Relaxed structures: WMo

Biaxial strain was applied to WMo in the (001) plane. Positive strain is tensile. Indices refer to the conventional cell of the ordered crystal (Cmm2). On the cubic axes of the simpler crystal in which Mo and W aren't told apart, (001) is of the type {110}. The atoms and the rest of the lattice relaxed, so that the only stress is the imposed one.

WMo (Cmm2), relaxed in r2SCAN (VASP):
{"group": "Cmm2", "cell": {"a": 3.162, "b": 4.48, "c": 17.893}, "sites": [["Mo", "2a", 0, 0, 0.0004], ["Mo", "2b", 0, 0.5, 0.125], ["Mo", "2b", 0, 0.5, 0.3748], ["Mo", "2b", 0, 0.5, 0.6248], ["W", "2a", 0, 0, 0.2498], ["W", "2a", 0, 0, 0.4998], ["W", "2a", 0, 0, 0.75], ["W", "2b", 0, 0.5, 0.8754]]}

WMo (Cmm2), relaxed in PBEsol (VASP):
{"group": "Cmm2", "cell": {"a": 3.142, "b": 4.448, "c": 17.8}, "sites": [["Mo", "2a", 0, 0, 0.9994], ["Mo", "2b", 0, 0.5, 0.3753], ["Mo", "2b", 0, 0.5, 0.6252], ["Mo", "2b", 0, 0.5, 0.8751], ["W", "2a", 0, 0, 0.2501], ["W", "2a", 0, 0, 0.5002], ["W", "2a", 0, 0, 0.7503], ["W", "2b", 0, 0.5, 0.1244]]}

WMo (Cmm2), relaxed in WC (SIESTA):
{"group": "Cmm2", "cell": {"a": 3.151, "b": 4.462, "c": 17.839}, "sites": [["Mo", "2a", 0, 0, 0.9995], ["Mo", "2b", 0, 0.5, 0.3752], ["Mo", "2b", 0, 0.5, 0.6252], ["Mo", "2b", 0, 0.5, 0.8751], ["W", "2a", 0, 0, 0.2501], ["W", "2a", 0, 0, 0.5002], ["W", "2a", 0, 0, 0.7503], ["W", "2b", 0, 0.5, 0.1245]]}

WMo (Cmm2), +1% biaxial strain in the (001) plane, relaxed in r2SCAN (VASP):
{"group": "Cmm2", "cell": {"a": 3.193, "b": 4.525, "c": 17.735}, "sites": [["Mo", "2a", 0, 0, 0.0004], ["Mo", "2b", 0, 0.5, 0.125], ["Mo", "2b", 0, 0.5, 0.3748], ["Mo", "2b", 0, 0.5, 0.6248], ["W", "2a", 0, 0, 0.2497], ["W", "2a", 0, 0, 0.4998], ["W", "2a", 0, 0, 0.75], ["W", "2b", 0, 0.5, 0.8754]]}

WMo (Cmm2), +1% biaxial strain in the (001) plane, relaxed in PBEsol (VASP):
{"group": "Cmm2", "cell": {"a": 3.173, "b": 4.492, "c": 17.637}, "sites": [["Mo", "2a", 0, 0, 0.9994], ["Mo", "2b", 0, 0.5, 0.3753], ["Mo", "2b", 0, 0.5, 0.6252], ["Mo", "2b", 0, 0.5, 0.8751], ["W", "2a", 0, 0, 0.2501], ["W", "2a", 0, 0, 0.5003], ["W", "2a", 0, 0, 0.7503], ["W", "2b", 0, 0.5, 0.1243]]}

WMo (Cmm2), +1% biaxial strain in the (001) plane, relaxed in WC (SIESTA):
{"group": "Cmm2", "cell": {"a": 3.183, "b": 4.506, "c": 17.672}, "sites": [["Mo", "2a", 0, 0, 0.0005], ["Mo", "2b", 0, 0.5, 0.125], ["Mo", "2b", 0, 0.5, 0.3748], ["Mo", "2b", 0, 0.5, 0.6247], ["W", "2a", 0, 0, 0.2497], ["W", "2a", 0, 0, 0.4998], ["W", "2a", 0, 0, 0.7499], ["W", "2b", 0, 0.5, 0.8756]]}

WMo (Cmm2), +2% biaxial strain in the (001) plane, relaxed in r2SCAN (VASP):
{"group": "Cmm2", "cell": {"a": 3.225, "b": 4.57, "c": 17.587}, "sites": [["Mo", "2a", 0, 0, 0.0004], ["Mo", "2b", 0, 0.5, 0.125], ["Mo", "2b", 0, 0.5, 0.3748], ["Mo", "2b", 0, 0.5, 0.6247], ["W", "2a", 0, 0, 0.2497], ["W", "2a", 0, 0, 0.4998], ["W", "2a", 0, 0, 0.75], ["W", "2b", 0, 0.5, 0.8754]]}

WMo (Cmm2), +2% biaxial strain in the (001) plane, relaxed in PBEsol (VASP):
{"group": "Cmm2", "cell": {"a": 3.204, "b": 4.537, "c": 17.475}, "sites": [["Mo", "2a", 0, 0, 0.0006], ["Mo", "2b", 0, 0.5, 0.1249], ["Mo", "2b", 0, 0.5, 0.3747], ["Mo", "2b", 0, 0.5, 0.6247], ["W", "2a", 0, 0, 0.2497], ["W", "2a", 0, 0, 0.4997], ["W", "2a", 0, 0, 0.7499], ["W", "2b", 0, 0.5, 0.8757]]}

WMo (Cmm2), +2% biaxial strain in the (001) plane, relaxed in WC (SIESTA):
{"group": "Cmm2", "cell": {"a": 3.214, "b": 4.551, "c": 17.509}, "sites": [["Mo", "2a", 0, 0, 0.0005], ["Mo", "2b", 0, 0.5, 0.125], ["Mo", "2b", 0, 0.5, 0.3748], ["Mo", "2b", 0, 0.5, 0.6247], ["W", "2a", 0, 0, 0.2497], ["W", "2a", 0, 0, 0.4998], ["W", "2a", 0, 0, 0.75], ["W", "2b", 0, 0.5, 0.8756]]}

WMo (Cmm2), +3% biaxial strain in the (001) plane, relaxed in r2SCAN (VASP):
{"group": "Cmm2", "cell": {"a": 3.256, "b": 4.615, "c": 17.442}, "sites": [["Mo", "2a", 0, 0, 0.0004], ["Mo", "2b", 0, 0.5, 0.1251], ["Mo", "2b", 0, 0.5, 0.3748], ["Mo", "2b", 0, 0.5, 0.6247], ["W", "2a", 0, 0, 0.2497], ["W", "2a", 0, 0, 0.4998], ["W", "2a", 0, 0, 0.7501], ["W", "2b", 0, 0.5, 0.8755]]}

WMo (Cmm2), +3% biaxial strain in the (001) plane, relaxed in PBEsol (VASP):
{"group": "Cmm2", "cell": {"a": 3.236, "b": 4.581, "c": 17.323}, "sites": [["Mo", "2a", 0, 0, 0.9994], ["Mo", "2b", 0, 0.5, 0.3753], ["Mo", "2b", 0, 0.5, 0.6253], ["Mo", "2b", 0, 0.5, 0.8751], ["W", "2a", 0, 0, 0.25], ["W", "2a", 0, 0, 0.5003], ["W", "2a", 0, 0, 0.7504], ["W", "2b", 0, 0.5, 0.1243]]}

WMo (Cmm2), +3% biaxial strain in the (001) plane, relaxed in WC (SIESTA):
{"group": "Cmm2", "cell": {"a": 3.246, "b": 4.596, "c": 17.353}, "sites": [["Mo", "2a", 0, 0, 0.9995], ["Mo", "2b", 0, 0.5, 0.3753], ["Mo", "2b", 0, 0.5, 0.6252], ["Mo", "2b", 0, 0.5, 0.875], ["W", "2a", 0, 0, 0.25], ["W", "2a", 0, 0, 0.5002], ["W", "2a", 0, 0, 0.7503], ["W", "2b", 0, 0.5, 0.1244]]}

WMo (Cmm2), +3% biaxial strain in the (001) plane, other dimensions held, relaxed in r2SCAN (VASP):
{"group": "Cmm2", "cell": {"a": 3.256, "b": 4.615, "c": 17.893}, "sites": [["Mo", "2a", 0, 0, 0.0002], ["Mo", "2b", 0, 0.5, 0.1252], ["Mo", "2b", 0, 0.5, 0.3749], ["Mo", "2b", 0, 0.5, 0.6248], ["W", "2a", 0, 0, 0.2498], ["W", "2a", 0, 0, 0.4999], ["W", "2a", 0, 0, 0.7501], ["W", "2b", 0, 0.5, 0.8752]]}

WMo (Cmm2), +3% biaxial strain in the (001) plane, other dimensions held, relaxed in PBEsol (VASP):
{"group": "Cmm2", "cell": {"a": 3.236, "b": 4.581, "c": 17.8}, "sites": [["Mo", "2a", 0, 0, 0.9996], ["Mo", "2b", 0, 0.5, 0.3752], ["Mo", "2b", 0, 0.5, 0.6252], ["Mo", "2b", 0, 0.5, 0.8749], ["W", "2a", 0, 0, 0.25], ["W", "2a", 0, 0, 0.5002], ["W", "2a", 0, 0, 0.7503], ["W", "2b", 0, 0.5, 0.1246]]}

WMo (Cmm2), +3% biaxial strain in the (001) plane, other dimensions held, relaxed in WC (SIESTA):
{"group": "Cmm2", "cell": {"a": 3.246, "b": 4.596, "c": 17.839}, "sites": [["Mo", "2a", 0, 0, 0.9997], ["Mo", "2b", 0, 0.5, 0.3752], ["Mo", "2b", 0, 0.5, 0.6251], ["Mo", "2b", 0, 0.5, 0.8749], ["W", "2a", 0, 0, 0.2499], ["W", "2a", 0, 0, 0.5001], ["W", "2a", 0, 0, 0.7502], ["W", "2b", 0, 0.5, 0.1247]]}
